Relaxed structures: Ge2Si3C2

In Ge2Si3C2, one Ge atom in 12 (site 1 of 4) was replaced by As or Bi. All runs used one cell of 42 atoms, in which the atoms and the lattice relaxed.

Ge2Si3C2 (started in R3m), relaxed in r2SCAN+rVV10:
{"group": "Cm", "cell": {"a": 5.933, "b": 3.425, "c": 20.547, "beta": 95.54}, "sites": [["C", "2a", 0.1353, 0.5, 0.9055], ["C", "2a", 0.2167, 0, 0.6503], ["C", "2a", 0.4259, 0.5, 0.7775], ["C", "2a", 0.4714, 0, 0.4147], ["Ge", "2a", 0.1027, 0.5, 0.8078], ["Ge", "2a", 0.2942, 0.5, 0.3831], ["Ge", "2a", 0.3495, 0, 0.0482], ["Ge", "2a", 0.3936, 0.5, 0.6809], ["Si", "2a", 0.0022, 0.5, 0.507], ["Si", "2a", 0.0344, 0, 0.1028], ["Si", "2a", 0.0719, 0, 0.2159], ["Si", "2a", 0.1859, 0, 0.5578], ["Si", "2a", 0.2553, 0.5, 0.2661], ["Si", "2a", 0.3109, 0, 0.9323]]}

Ge2Si3C2 (R3m), relaxed in HSE06:
{"group": "R3m", "cell": {"a": 3.443, "c": 61.072}, "sites": [["C", "3a", 0, 0, 0.0742], ["C", "3a", 0, 0, 0.3648], ["C", "3a", 0, 0, 0.5287], ["C", "3a", 0, 0, 0.7833], ["Ge", "3a", 0, 0, 0.1066], ["Ge", "3a", 0, 0, 0.2057], ["Ge", "3a", 0, 0, 0.3975], ["Ge", "3a", 0, 0, 0.6502], ["Si", "3a", 0, 0, 0.245], ["Si", "3a", 0, 0, 0.4977], ["Si", "3a", 0, 0, 0.6891], ["Si", "3a", 0, 0, 0.8144], ["Si", "3a", 0, 0, 0.9279], ["Si", "3a", 0, 0, 0.9659]]}

Ge2Si3C2 (started in R3m), relaxed in HISS:
{"group": "Cm", "cell": {"a": 5.943, "b": 3.431, "c": 20.318, "beta": 95.59}, "sites": [["C", "2a", 0.1353, 0.5, 0.9059], ["C", "2a", 0.2168, 0, 0.6502], ["C", "2a", 0.4259, 0.5, 0.7777], ["C", "2a", 0.4714, 0, 0.414], ["Ge", "2a", 0.1026, 0.5, 0.8079], ["Ge", "2a", 0.2945, 0.5, 0.3831], ["Ge", "2a", 0.3498, 0, 0.0499], ["Ge", "2a", 0.3935, 0.5, 0.6804], ["Si", "2a", 0.0025, 0.5, 0.5073], ["Si", "2a", 0.0337, 0, 0.1019], ["Si", "2a", 0.0722, 0, 0.2164], ["Si", "2a", 0.1857, 0, 0.5568], ["Si", "2a", 0.255, 0.5, 0.265], ["Si", "2a", 0.311, 0, 0.9333]]}

As substituting for Ge (site 1 of 4) in Ge2Si3C2 (R3m), 1 in 12, relaxed in r2SCAN:
42
Lattice="0 5.9551 0.0007 -5.1573 2.9775 0.0003 0.0002 -1.9827 20.4321" pbc="T T T"
Si -1.719 0.994 1.37
Si -3.438 3.971 1.37
Si 0 3.971 1.418
C -3.446 1.982 1.916
C 0 1.996 1.916
C -1.711 4.959 1.916
Ge -3.442 1.984 3.924
Ge 0 1.99 3.924
Ge -1.715 4.961 3.924
C 0 0.003 4.539
C -1.72 2.978 4.54
C -3.437 5.955 4.54
Ge 0 0.002 6.521
Ge -1.72 2.978 6.521
Ge -3.437 5.955 6.522
C -1.719 0.993 7.147
C -3.438 3.971 7.147
C 0 3.971 7.145
Si -1.719 0.994 9.041
Si -3.438 3.971 9.042
Si 0 3.971 9.04
Si -3.438 1.986 10.073
Si 0 1.986 10.074
Si -1.719 4.963 10.074
C -3.438 1.986 11.962
C 0 1.986 11.963
C -1.719 4.963 11.962
Ge 0 0 12.611
Ge -1.72 2.979 12.611
Ge -3.438 5.956 12.611
Si 0 -0.007 15.009
Si -1.725 2.982 15.01
Si -3.433 5.959 15.01
Si -1.71 0.998 16.017
Si -3.447 3.975 16.018
Si 0 3.96 16.019
Si -1.734 0.987 18.337
Si -3.423 3.965 18.338
Si 0 3.99 18.339
Ge -3.438 1.988 19.443
As 0 1.988 19.423
Ge -1.719 4.966 19.443

As substituting for Ge (site 1 of 4) in Ge2Si3C2 (R3m), 1 in 12, relaxed in PBEsol (doubtful: it relaxed to a cell whose proportions differ from the given one's by over 8%):
42
Lattice="0.0001 5.8679 -0.0011 -5.0815 2.9339 -0.0009 0.0014 -1.9598 20.6662" pbc="T T T"
Si -1.693 0.976 1.436
Si -3.387 3.91 1.435
Si -5.081 6.844 1.473
C -3.392 1.95 1.975
C -5.081 4.894 1.974
C -1.687 4.884 1.975
Ge -3.39 1.952 3.984
Ge 0.001 1.958 3.984
Ge -1.69 4.886 3.983
C 0.001 0 4.605
C -1.694 2.931 4.604
C -3.386 5.865 4.603
Ge 0.001 0 6.584
Ge -1.694 2.932 6.583
Ge -3.386 5.866 6.582
C -1.694 0.976 7.211
C -3.387 3.91 7.21
C 0.001 3.911 7.209
Si -1.694 0.977 9.099
Si -3.387 3.911 9.098
Si 0 3.911 9.097
Si -3.388 1.955 10.19
Si 0 1.956 10.188
Si -1.693 4.889 10.19
C -3.388 1.956 12.07
C 0 1.956 12.067
C -1.694 4.89 12.069
Ge 0 0.001 12.722
Ge -1.693 2.933 12.722
Ge -3.389 5.867 12.721
Si 0 -0.007 15.123
Si -1.699 2.936 15.122
Si -3.382 5.869 15.122
Si -1.686 0.981 16.229
Si -3.396 3.915 16.229
Si 0 3.902 16.228
Si -1.711 0.961 18.53
Si -3.365 3.895 18.53
Si -5.079 6.864 18.528
Ge -3.385 1.95 19.732
As -5.079 4.885 19.702
Ge -1.691 4.884 19.731

As substituting for Ge (site 1 of 4) in Ge2Si3C2 (R3m), 1 in 12, relaxed in r2SCAN+rVV10:
42
Lattice="0 5.9348 0.0005 -5.1393 2.9674 0.0003 0 -1.9764 20.4292" pbc="T T T"
Si -1.713 0.991 1.375
Si -3.426 3.958 1.376
Si 0 3.958 1.422
C -3.434 1.975 1.919
C 0 1.989 1.919
C -1.705 4.943 1.92
Ge -3.43 1.977 3.925
Ge 0 1.984 3.925
Ge -1.71 4.945 3.925
C 0 0.003 4.538
C -1.714 2.968 4.539
C -3.425 5.935 4.539
Ge 0 0.002 6.517
Ge -1.714 2.967 6.517
Ge -3.425 5.935 6.517
C -1.713 0.99 7.14
C -3.426 3.957 7.141
C 0 3.957 7.139
Si -1.713 0.989 9.033
Si -3.426 3.957 9.033
Si 0 3.956 9.031
Si -3.426 1.978 10.072
Si 0 1.979 10.072
Si -1.713 4.946 10.072
C -3.426 1.978 11.958
C 0 1.978 11.959
C -1.713 4.945 11.958
Ge 0 -0.001 12.605
Ge -1.714 2.967 12.606
Ge -3.426 5.935 12.606
Si 0 -0.005 14.999
Si -1.719 2.972 14.999
Si -3.42 5.94 14.999
Si -1.704 0.996 16.023
Si 0 3.948 16.022
Si -3.435 3.963 16.023
Si -1.728 0.983 18.337
Si -3.412 3.95 18.337
Si 0 3.975 18.337
Ge -3.426 1.98 19.45
As 0 1.98 19.432
Ge -1.713 4.947 19.45

As substituting for Ge (site 1 of 4) in Ge2Si3C2 (R3m), 1 in 12, relaxed in HSE06:
42
Lattice="0 5.9434 -0.0005 -5.147 2.9717 -0.0003 0 -1.9828 20.4053" pbc="T T T"
Si -1.716 0.99 1.377
Si -3.431 3.962 1.376
Si 0 3.962 1.419
C -3.439 1.976 1.919
C 0 1.99 1.919
C -1.708 4.948 1.919
Ge -3.435 1.978 3.924
Ge 0 1.985 3.924
Ge -1.712 4.95 3.924
C 0 0.001 4.536
C -1.717 2.97 4.536
C -3.43 5.942 4.535
Ge 0 0.001 6.517
Ge -1.717 2.97 6.517
Ge -3.43 5.942 6.516
C -1.716 0.99 7.135
C -3.431 3.962 7.134
C 0 3.962 7.132
Si -1.715 0.99 9.029
Si -3.432 3.962 9.029
Si 0 3.961 9.027
Si -3.432 1.98 10.056
Si 0 1.981 10.058
Si -1.715 4.952 10.056
C -3.432 1.98 11.945
C 0 1.981 11.947
C -1.716 4.952 11.945
Ge 0 -0.002 12.585
Ge -1.717 2.972 12.584
Ge -3.43 5.943 12.584
Si 0 -0.008 14.986
Si -1.723 2.975 14.986
Si -3.424 5.947 14.985
Si -1.706 0.996 15.99
Si -3.442 3.968 15.99
Si 0 3.951 15.989
Si -1.729 0.98 18.308
Si -3.418 3.952 18.308
Si 0 3.974 18.307
Ge -3.432 1.978 19.42
As 0 1.979 19.399
Ge -1.715 4.95 19.42

As substituting for Ge (site 1 of 4) in Ge2Si3C2 (R3m), 1 in 12, relaxed in HISS:
42
Lattice="0 5.9228 -0.0016 -5.1289 2.9614 -0.0008 0 -1.9796 20.2663" pbc="T T T"
Si -1.71 0.984 1.365
Si -3.419 3.946 1.365
Si 0 3.946 1.404
C -3.428 1.967 1.907
C 0 1.981 1.907
C -1.701 4.928 1.906
Ge -3.422 1.97 3.9
Ge 0 1.976 3.9
Ge -1.707 4.932 3.899
C 0 -0.001 4.504
C -1.711 2.959 4.504
C -3.418 5.92 4.503
Ge 0 0 6.476
Ge -1.711 2.959 6.475
Ge -3.418 5.921 6.474
C -1.709 0.986 7.085
C -3.419 3.947 7.084
C 0 3.947 7.082
Si -1.709 0.986 8.975
Si -3.42 3.947 8.974
Si 0 3.947 8.972
Si -3.419 1.973 9.982
Si 0 1.974 9.984
Si -1.709 4.934 9.981
C -3.419 1.973 11.866
C 0 1.974 11.869
C -1.71 4.935 11.865
Ge 0 -0.002 12.496
Ge -1.711 2.961 12.496
Ge -3.418 5.923 12.495
Si 0 -0.008 14.886
Si -1.717 2.964 14.886
Si -3.412 5.925 14.885
Si -1.7 0.992 15.874
Si 0 3.937 15.872
Si -3.429 3.953 15.873
Si -1.724 0.97 18.188
Si -3.405 3.932 18.187
Si 0 3.956 18.186
Ge -3.42 1.966 19.282
As 0 1.967 19.257
Ge -1.709 4.927 19.282
